Monoclinic Li2PbSnS2Se2 from first principles

The starting structure is a calculated one from the Open Quantum Materials Database.

Method
We optimised the atoms and lattice with plane-wave r2SCAN in our DFT code, keeping the symmetry. We then ran the hybrid HSE06 (our DFT code) on the result. For comparison we relaxed it with PBEsol (our DFT code).

Computing times, on virtual CPUs of a shared AMD EPYC server
Method | k-points | One run
r2SCAN (our DFT code) | 5×5×5 | 89 s on 1 CPU
PBEsol (our DFT code) | 5×5×5 | 49 s on 1 CPU
TPSS (VASP) | 5×5×5 | not given
HSE06 (our DFT code) | 3×3×3 | 58 s on 1 CPU
DD-r2SCANH+SOC (our DFT code) | 3×3×3 | 7.8 min on 4 CPUs
One run is the wall time to compute the 8-atom cell from scratch, at fixed geometry with those k-points, plus any analysis of its bands, orbitals and charges, which differs between methods. One run of DD-r2SCANH+SOC (our DFT code) leaves out the run for its permittivity.

Spin-orbit coupling is left out of the properties listed below, though the crystal holds Pb. The formation energy's elemental references include the S8 molecule.

Structure
The crystal is monoclinic (C2). Its primitive cell in extended XYZ format, in Å:
8
Lattice="5.3253 -3.4285 0.0154 5.3253 3.4285 0.0154 -4.2528 0 5.3068" pbc="T T T"
Li 1.538 -0.001 1.443
Li 4.86 -0.001 3.895
S 5.139 -1.921 2.366
S 1.259 -1.921 2.972
Se 3.437 2.056 4.696
Se 2.96 2.056 0.641
Sn 3.199 -3.318 2.669
Pb 5.325 -0.277 0.015

Li has 2 S at 2.46 to 2.47 and 2 Se at 2.62 to 2.63 Å; Sn has 2 S at 2.41 and 2 Se at 2.52 Å.

Properties
Band gap (eV): r2SCAN gives 2.19, HSE06 gives 2.55, PBEsol gives 1.64
Formation energy (eV/atom): r2SCAN gives −0.922, PBEsol gives −0.781
Volume per atom (Å³): r2SCAN gives 24.28, PBEsol gives 23.23
Bulk modulus (GPa): PBEsol gives 32
Harmonic-mean electron mass (m_e): r2SCAN gives 0.478, PBEsol gives 0.411
Long-wavelength refractive index: r2SCAN gives 2.64, PBEsol gives 2.95

In r2SCAN the gap is indirect; the valence edge is mainly Se p and S p. mBEEF in the program VASP has no result, as its relaxation didn't settle in 14 steps.

Stability
At 0 K, r2SCAN finds a vibration that is very soft or unstable, though PBEsol finds no imaginary vibration at the zone centre.